Relaxed structures: SrHOCl

The crystal structure of SrHOCl was changed from C2/m to P63mc or P3m1. The composition was held, and the atoms and the lattice relaxed within each structure's symmetry.

SrHOCl (C2/m), relaxed in HSE06 (VASP):
{"group": "C2/m", "cell": {"a": 10.403, "b": 4.23, "c": 7.203, "beta": 105.46}, "sites": [["Cl", "4i", 0.1136, 0, 0.8347], ["H", "4i", 0.0467, 0.5, 0.3826], ["O", "4i", 0.1422, 0.5, 0.406], ["Sr", "4i", 0.1991, 0, 0.2682]]}

SrHOCl (C2/m), relaxed in optB88-vdW (SIESTA):
{"group": "C2/m", "cell": {"a": 10.24, "b": 4.195, "c": 7.14, "beta": 104.39}, "sites": [["Cl", "4i", 0.1145, 0, 0.834], ["H", "4i", 0.0379, 0.5, 0.3881], ["O", "4i", 0.1369, 0.5, 0.4135], ["Sr", "4i", 0.1955, 0, 0.268]]}

SrHOCl (P63mc), relaxed in HSE06 (VASP):
{"group": "P6_3mc", "cell": {"a": 4.161, "c": 10.028}, "sites": [["Cl", "2b", "1/3", "2/3", 0.3087], ["H", "2a", 0, 0, 0.1573], ["O", "2a", 0, 0, 0.061], ["Sr", "2b", "1/3", "2/3", 0.9949]]}

SrHOCl (P63mc), relaxed in PBEsol (VASP):
{"group": "P6_3mc", "cell": {"a": 4.115, "c": 9.851}, "sites": [["Cl", "2b", "1/3", "2/3", 0.3059], ["H", "2a", 0, 0, 0.1607], ["O", "2a", 0, 0, 0.0612], ["Sr", "2b", "1/3", "2/3", 0.994]]}

SrHOCl (P63mc), relaxed in optB88-vdW (SIESTA):
{"group": "P6_3mc", "cell": {"a": 4.143, "c": 9.939}, "sites": [["Cl", "2b", "1/3", "2/3", 0.3051], ["H", "2a", 0, 0, 0.1615], ["O", "2a", 0, 0, 0.0621], ["Sr", "2b", "1/3", "2/3", 0.993]]}

SrHOCl (P3m1), relaxed in HSE06 (VASP):
{"group": "P3m1", "cell": {"a": 4.101, "c": 5.261}, "sites": [["Cl", "1c", "2/3", "1/3", 0.6294], ["H", "1b", "1/3", "2/3", 0.3097], ["O", "1b", "1/3", "2/3", 0.1261], ["Sr", "1a", 0, 0, 0.9798]]}

SrHOCl (P3m1), relaxed in PBEsol (VASP):
{"group": "P3m1", "cell": {"a": 4.065, "c": 5.031}, "sites": [["Cl", "1c", "2/3", "1/3", 0.6143], ["H", "1b", "1/3", "2/3", 0.3213], ["O", "1b", "1/3", "2/3", 0.1263], ["Sr", "1a", 0, 0, 0.9831]]}

SrHOCl (P3m1), relaxed in r2SCAN (VASP):
{"group": "P3m1", "cell": {"a": 4.113, "c": 5.023}, "sites": [["Cl", "1c", "2/3", "1/3", 0.6133], ["H", "1b", "1/3", "2/3", 0.3187], ["O", "1b", "1/3", "2/3", 0.1257], ["Sr", "1a", 0, 0, 0.9874]]}

SrHOCl (P3m1), relaxed in optB88-vdW (SIESTA):
{"group": "P3m1", "cell": {"a": 4.121, "c": 4.915}, "sites": [["Cl", "1c", "2/3", "1/3", 0.6023], ["H", "1b", "1/3", "2/3", 0.3265], ["O", "1b", "1/3", "2/3", 0.1256], ["Sr", "1a", 0, 0, 0.9905]]}
